Relaxed structures: Hf3ZnO

Films of Hf3ZnO with (110) faces were cut to different thicknesses. Each has the bulk's composition, and bare surfaces. Indices refer to the conventional cell of the ordered crystal (Cmcm). The in-plane lattice was held at the bulk's, and all atoms relaxed.

Hf3ZnO (Cmcm), relaxed in r2SCAN+D3(BJ)-ATM:
{"group": "Cmcm", "cell": {"a": 3.344, "b": 11.03, "c": 8.703}, "sites": [["Hf", "4c", 0, 0.0513, 0.75], ["Hf", "8f", 0, 0.367, 0.5458], ["O", "4a", 0, 0, 0], ["Zn", "4c", 0, 0.2512, 0.25]]}

The (110) surface of Hf3ZnO (Cmcm), 6.4 Å film, relaxed in r2SCAN:
20
Lattice="8.7276 0 0 0 5.7792 0 0 0 18.533" pbc="T T F"
Zn 2.182 3.882 6.638
Hf 4.785 4.984 6.712
Hf 8.307 4.984 6.712
Hf 6.546 1.512 7.697
O 4.39 0.977 7.76
O 8.701 0.977 7.76
Hf 2.182 0.516 7.976
Zn 6.546 4.047 8.403
Hf 0.46 2.974 8.697
Hf 3.904 2.974 8.697
Hf 4.824 5.734 9.836
Hf 8.268 5.734 9.836
Zn 2.182 4.66 10.13
Hf 6.546 2.412 10.557
Hf 2.182 1.416 10.836
O 0.027 1.951 10.773
O 4.337 1.951 10.773
Hf 0.421 3.723 11.821
Hf 3.943 3.723 11.821
Zn 6.546 4.826 11.894

The (110) surface of Hf3ZnO (Cmcm), 6.4 Å film, relaxed in PBEsol:
20
Lattice="8.6837 0 0 0 5.7328 0 0 0 18.533" pbc="T T F"
Zn 2.171 3.812 6.653
Hf 4.765 4.926 6.743
Hf 8.261 4.926 6.743
Hf 6.513 1.478 7.728
O 4.36 0.978 7.752
O 8.665 0.978 7.752
Hf 2.171 0.533 7.953
Zn 6.513 4.01 8.447
Hf 0.459 2.941 8.692
Hf 3.883 2.941 8.692
Hf 4.801 5.697 9.841
Hf 8.225 5.697 9.841
Zn 2.171 4.628 10.086
Hf 6.513 2.372 10.58
Hf 2.171 1.426 10.805
O 0.018 1.926 10.781
O 4.323 1.926 10.781
Hf 0.423 3.711 11.79
Hf 3.919 3.711 11.79
Zn 6.513 4.825 11.88

The (110) surface of Hf3ZnO (Cmcm), 6.4 Å film, relaxed in r2SCAN+D3(BJ)-ATM:
20
Lattice="8.7045 0 0 0 5.7627 0 0 0 18.533" pbc="T T F"
Zn 2.176 3.862 6.643
Hf 4.778 4.961 6.709
Hf 8.278 4.961 6.709
Hf 6.528 1.513 7.692
O 4.38 0.972 7.758
O 8.677 0.972 7.758
Hf 2.176 0.513 7.97
Zn 6.528 4.037 8.414
Hf 0.459 2.962 8.7
Hf 3.894 2.962 8.7
Hf 4.811 5.721 9.833
Hf 8.246 5.721 9.833
Zn 2.176 4.645 10.119
Hf 6.528 2.407 10.563
Hf 2.176 1.406 10.841
O 0.028 1.948 10.775
O 4.324 1.948 10.775
Hf 0.426 3.721 11.824
Hf 3.926 3.721 11.824
Zn 6.528 4.821 11.89

The (110) surface of Hf3ZnO (Cmcm), 9.6 Å film, relaxed in r2SCAN:
30
Lattice="8.7276 0 0 0 5.7792 0 0 0 21.7213" pbc="T T F"
Zn 2.182 3.842 6.681
Hf 4.92 4.877 6.718
Hf 8.172 4.877 6.718
Hf 6.546 1.655 7.54
O 4.428 0.944 7.651
O 8.663 0.944 7.651
Hf 2.182 0.505 7.871
Hf 0.442 2.919 8.721
Hf 3.921 2.919 8.721
Zn 6.546 4.064 8.682
Hf 4.759 0.092 9.697
Hf 8.332 0.092 9.697
Zn 2.182 4.654 10.082
Hf 6.546 2.399 10.796
Hf 2.182 1.505 10.925
O 0 1.952 10.861
O 4.364 1.952 10.861
Zn 6.546 5.029 11.639
Hf 0.395 3.812 12.025
Hf 3.968 3.812 12.025
Hf 4.806 0.985 13
Hf 8.285 0.985 13
Zn 2.182 5.619 13.04
Hf 6.546 3.399 13.85
O 0.065 2.96 14.07
O 4.299 2.96 14.07
Hf 2.182 2.249 14.181
Zn 6.546 0.062 15.04
Hf 0.556 4.806 15.003
Hf 3.808 4.806 15.003

The (110) surface of Hf3ZnO (Cmcm), 9.6 Å film, relaxed in PBEsol:
30
Lattice="8.6837 0 0 0 5.7328 0 0 0 21.7213" pbc="T T F"
Zn 2.171 3.777 6.696
Hf 4.901 4.813 6.763
Hf 8.125 4.813 6.763
Hf 6.513 1.632 7.576
O 4.4 0.936 7.655
O 8.625 0.936 7.655
Hf 2.171 0.499 7.874
Hf 0.441 2.884 8.724
Hf 3.9 2.884 8.724
Zn 6.513 4.032 8.725
Hf 4.733 0.101 9.708
Hf 8.293 0.101 9.708
Zn 2.171 4.619 10.089
Hf 6.513 2.357 10.805
Hf 2.171 1.516 10.917
O 0 1.936 10.861
O 4.342 1.936 10.861
Zn 6.513 4.987 11.632
Hf 0.391 3.772 12.013
Hf 3.951 3.772 12.013
Hf 4.783 0.988 12.997
Hf 8.242 0.988 12.997
Zn 2.171 5.574 12.996
Hf 6.513 3.374 13.847
Hf 2.171 2.241 14.146
O 0.059 2.937 14.066
O 4.283 2.937 14.066
Zn 6.513 0.096 15.026
Hf 0.559 4.793 14.959
Hf 3.783 4.793 14.959

The (110) surface of Hf3ZnO (Cmcm), 9.6 Å film, relaxed in r2SCAN+D3(BJ)-ATM:
30
Lattice="8.7045 0 0 0 5.7627 0 0 0 21.7213" pbc="T T F"
Zn 2.176 3.822 6.686
Hf 4.913 4.854 6.722
Hf 8.144 4.854 6.722
Hf 6.528 1.655 7.539
O 4.418 0.939 7.654
O 8.639 0.939 7.654
Hf 2.176 0.496 7.876
Hf 0.443 2.91 8.728
Hf 3.909 2.91 8.728
Zn 6.528 4.053 8.695
Hf 4.746 0.091 9.698
Hf 8.31 0.091 9.698
Zn 2.176 4.638 10.089
Hf 6.528 2.393 10.798
Hf 2.176 1.5 10.923
O 0 1.947 10.861
O 4.352 1.947 10.861
Zn 6.528 5.017 11.632
Hf 0.394 3.802 12.023
Hf 3.958 3.802 12.023
Hf 4.795 0.983 12.994
Hf 8.262 0.983 12.994
Zn 2.176 5.603 13.026
Hf 6.528 3.397 13.846
O 0.065 2.954 14.067
O 4.287 2.954 14.067
Hf 2.176 2.238 14.182
Zn 6.528 0.071 15.035
Hf 0.56 4.802 15
Hf 3.792 4.802 15
